Relaxed structures: Hf2Rh3Zn3

Biaxial strain was applied to Hf2Rh3Zn3 in the (001) plane. Positive strain is tensile. The atoms and the rest of the lattice relaxed, so that the only stress is the imposed one.

Hf2Rh3Zn3 (P4mm), +0.5% biaxial strain in the (001) plane, relaxed in PBE (VASP):
{"group": "P4mm", "cell": {"a": 3.997, "c": 8.031}, "sites": [["Hf", "1a", 0, 0, 0.0179], ["Hf", "1a", 0, 0, 0.4751], ["Rh", "1b", 0.5, 0.5, 0.0056], ["Rh", "2c", 0, 0.5, 0.2538], ["Zn", "1b", 0.5, 0.5, 0.4814], ["Zn", "2c", 0, 0.5, 0.7563]]}

Hf2Rh3Zn3 (P4mm), +1% biaxial strain in the (001) plane, relaxed in PBE (VASP):
{"group": "P4mm", "cell": {"a": 4.017, "c": 7.973}, "sites": [["Hf", "1a", 0, 0, 0.0178], ["Hf", "1a", 0, 0, 0.4754], ["Rh", "1b", 0.5, 0.5, 0.0051], ["Rh", "2c", 0, 0.5, 0.2539], ["Zn", "1b", 0.5, 0.5, 0.4818], ["Zn", "2c", 0, 0.5, 0.756]]}

Hf2Rh3Zn3 (P4mm), +1.5% biaxial strain in the (001) plane, relaxed in PBE (VASP):
{"group": "P4mm", "cell": {"a": 4.037, "c": 7.916}, "sites": [["Hf", "1a", 0, 0, 0.0179], ["Hf", "1a", 0, 0, 0.4757], ["Rh", "1b", 0.5, 0.5, 0.0045], ["Rh", "2c", 0, 0.5, 0.254], ["Zn", "1b", 0.5, 0.5, 0.4823], ["Zn", "2c", 0, 0.5, 0.7558]]}

Hf2Rh3Zn3 (P4mm), +1.5% biaxial strain in the (001) plane, other dimensions held, relaxed in PBE (VASP):
{"group": "P4mm", "cell": {"a": 4.037, "c": 8.086}, "sites": [["Hf", "1a", 0, 0, 0.0199], ["Hf", "1a", 0, 0, 0.473], ["Rh", "1b", 0.5, 0.5, 0.0068], ["Rh", "2c", 0, 0.5, 0.2537], ["Zn", "1b", 0.5, 0.5, 0.4768], ["Zn", "2c", 0, 0.5, 0.7581]]}
